Relaxed structures: Ge3Si3N8

In Ge3Si3N8, one Si atom in 6 (site 2 of 2) was replaced by B, Ga or In. All runs used one cell of 28 atoms, in which the atoms and the lattice relaxed.

Ge3Si3N8 (C2), relaxed in LDA (VASP):
{"group": "C2", "cell": {"a": 9.315, "b": 6.602, "c": 6.542, "beta": 134.47}, "sites": [["Ge", "2b", 0, 0.6339, 0.5], ["Ge", "4c", 0.1208, 0.2475, 0.3716], ["N", "4c", 0.0362, 0.4733, 0.7596], ["N", "4c", 0.0364, 0.0189, 0.8201], ["N", "4c", 0.2162, 0.7172, 0.2384], ["N", "4c", 0.2247, 0.7906, 0.701], ["Si", "2a", 0, 0.8673, 0], ["Si", "4c", 0.2489, 0.5018, 0.1198]]}

B substituting for Si (site 2 of 2) in Ge3Si3N8 (C2), 1 in 6, spin-polarized, relaxed in LDA (VASP):
28
Lattice="4.6136 0 -4.5755 0 -6.5216 0 -4.691 0 -4.6523" pbc="T T T"
N -0.923 -0.145 -8.06
N -1.208 -3.09 -7.796
Si 0.465 -3.246 -7.416
Si -0.593 -0.066 -6.332
N 1.08 -6.32 -6.036
N -1.436 -5.188 -5.784
N 3.221 -1.888 -5.764
N 0.716 -3.309 -5.693
N 3.498 -4.66 -5.505
N -1.064 -1.488 -5.441
Ge 1.66 -4.803 -5.194
Ge -2.893 -1.63 -5.215
B -0.039 -2.417 -4.614
Ge -1.737 -4.803 -4.033
Ge 2.816 -1.63 -4.013
N 0.987 -1.488 -3.787
N -3.575 -4.66 -3.723
N -0.794 -3.309 -3.535
N -3.298 -1.888 -3.463
N 1.358 -5.188 -3.444
N -1.157 -6.32 -3.192
Si 0.516 -0.066 -2.896
Ge 2.307 -4.175 -2.288
Ge -2.346 -0.855 -2.326
Si -0.542 -3.246 -1.812
N 1.131 -3.09 -1.432
N 0.846 -0.145 -1.168
Si 0 -5.664 0

Ga substituting for Si (site 2 of 2) in Ge3Si3N8 (C2), 1 in 6, spin-polarized, relaxed in LDA (VASP):
28
Lattice="4.6349 0 -4.6366 0 -6.6937 0 -4.7169 0 -4.7189" pbc="T T T"
N -0.881 -0.107 -8.186
N -1.166 -3.158 -7.899
Si 0.536 -3.386 -7.614
Si -0.634 -6.679 -6.464
N 1.068 -6.548 -6.127
N -1.443 -5.258 -5.872
N 0.871 -3.554 -5.94
N 3.219 -1.952 -5.798
N -1.251 -1.386 -5.688
N 3.509 -4.813 -5.511
Ge -3.017 -1.63 -5.35
Ge 1.69 -5.035 -5.283
Ga -0.041 -2.455 -4.678
Ge -1.772 -5.035 -4.072
Ge 2.935 -1.63 -4.005
N -3.591 -4.813 -3.845
N 1.169 -1.386 -3.668
N -3.301 -1.952 -3.558
N 1.361 -5.258 -3.484
N -0.953 -3.554 -3.415
N -1.15 -6.548 -3.229
Si 0.552 -6.679 -2.892
Ge -2.358 -0.932 -2.359
Ge 2.317 -4.206 -2.318
Si -0.618 -3.386 -1.741
N 1.084 -3.158 -1.457
N 0.799 -0.107 -1.17
Si 0 -5.802 0

In substituting for Si (site 2 of 2) in Ge3Si3N8 (C2), 1 in 6, spin-polarized, relaxed in LDA (VASP):
28
Lattice="4.6431 0 -4.6634 0 -6.7867 0 -4.734 0 -4.7552" pbc="T T T"
N -0.855 -0.089 -8.247
N -1.143 -3.194 -7.943
Si 0.574 -3.459 -7.717
Si -0.658 -6.73 -6.529
N 1.055 -6.674 -6.16
N 0.954 -3.686 -6.07
N -1.441 -5.293 -5.914
N 3.202 -1.991 -5.806
N -1.358 -1.332 -5.829
N 3.508 -4.891 -5.5
Ge -3.089 -1.63 -5.43
Ge 1.7 -5.157 -5.323
In -0.045 -2.472 -4.709
Ge -1.791 -5.157 -4.095
Ge 2.998 -1.63 -3.989
N -3.599 -4.891 -3.918
N -3.293 -1.991 -3.613
N 1.267 -1.332 -3.59
N 1.35 -5.293 -3.504
N -1.146 -6.674 -3.259
N -1.045 -3.686 -3.348
Si 0.567 -6.73 -2.889
Ge -2.367 -0.969 -2.378
Ge 2.322 -4.231 -2.332
Si -0.665 -3.459 -1.702
N 1.052 -3.194 -1.475
N 0.764 -0.089 -1.172
Si 0 -5.878 0
